Computed properties of PbSi5C3Ge3 (P3m1)

This crystal was built from SnSi5C3Ge3 (P3m1; itself made from SiC by substitution) by replacing Sn by Pb.

Method
We optimised the atoms and lattice with plane-wave PBEsol in GPAW, keeping the symmetry. For comparison we relaxed it with the machine-learned potential SevenNet-0.

Computing times, on virtual CPUs of a shared server
Method | k-points | One run
PBEsol (GPAW) | 10×10×2 | 1.9 min on 4 CPUs
r2SCAN (VASP) | 10×10×2 | not given
SevenNet-0 | n/a | 1.4 s on 1 CPU
One run is the wall time to compute the 12-atom cell from scratch, at fixed geometry with those k-points, plus any analysis of its bands, orbitals and charges, which differs between methods.

The density of states is a broadened average over interpolated bands, and can be 20% or more from the value at the Fermi level itself. The formation energy's elemental references include diamond-cubic C.

Properties
Property | PBEsol | SevenNet-0
Formation energy (eV/atom) | 0.457 | 0.402
Volume per atom (Å³) | 16.78 | 16.83
Bulk modulus (GPa) | n/a | 79
Density of states within 0.4 eV of E_F (states/eV per atom) | 0.12 | n/a

It has no band gap in PBEsol. The tight-binding model GFN1-xTB disagrees on the bulk modulus, giving 104 GPa.

Stability
At 0 K, SevenNet-0 finds a vibration that is very soft or unstable. In PBEsol it is unstable against its elements.

Structure
The crystal is trigonal (P3m1). Its primitive cell in fractional coordinates:
a, b, c = 3.593, 3.593, 18.014 Å; α, β, γ = 90°, 90°, 120°
C 0.3333 0.6667 0.4176
C 0.6667 0.3333 0.687
C 0 0 0.5521
Si 0.6667 0.3333 0.7921
Si 0 0 0.6563
Si 0.6667 0.3333 0.1663
Si 0.3333 0.6667 0.5214
Si 0.3333 0.6667 0.9796
Ge 0.3333 0.6667 0.8483
Ge 0 0 0.2205
Ge 0.6667 0.3333 0.0345
Pb 0 0 0.3705